Relaxed structures: TaNbO5

In TaNbO5, a fraction x of the Ta atoms was replaced by V. Every composition used one cell of 14 atoms with 2 of these sites, and the atoms and the lattice relaxed.

TaVNb2O10 (Pm), relaxed in PBEsol (GPAW):
{"group": "Pm", "cell": {"a": 5.526, "b": 3.474, "c": 11.919, "beta": 90.93}, "sites": [["Nb", "1b", 0.1588, 0.5, 0.8595], ["Nb", "1b", 0.8456, 0.5, 0.142], ["O", "1a", 0.2587, 0, 0.3722], ["O", "1a", 0.2832, 0, 0.8901], ["O", "1a", 0.7095, 0, 0.1204], ["O", "1a", 0.7838, 0, 0.6079], ["O", "1b", 0.0001, 0.5, 0.0027], ["O", "1b", 0.0957, 0.5, 0.2358], ["O", "1b", 0.3961, 0.5, 0.7304], ["O", "1b", 0.4767, 0.5, 0.4976], ["O", "1b", 0.5912, 0.5, 0.2786], ["O", "1b", 0.8971, 0.5, 0.7698], ["Ta", "1b", 0.6518, 0.5, 0.6359], ["V", "1b", 0.3518, 0.5, 0.3569]]}

VNbO5 (P2/m), relaxed in PBEsol (GPAW) (doubtful):
{"group": "P2/m", "cell": {"a": 5.338, "b": 3.396, "c": 11.968, "beta": 91.48}, "sites": [["Nb", "2n", 0.1514, 0.5, 0.8579], ["O", "1b", 0, 0.5, 0], ["O", "1h", 0.5, 0.5, 0.5], ["O", "2m", 0.2516, 0, 0.3778], ["O", "2m", 0.3028, 0, 0.8809], ["O", "2n", 0.1168, 0.5, 0.2307], ["O", "2n", 0.3867, 0.5, 0.7154], ["V", "2n", 0.3649, 0.5, 0.3624]]}
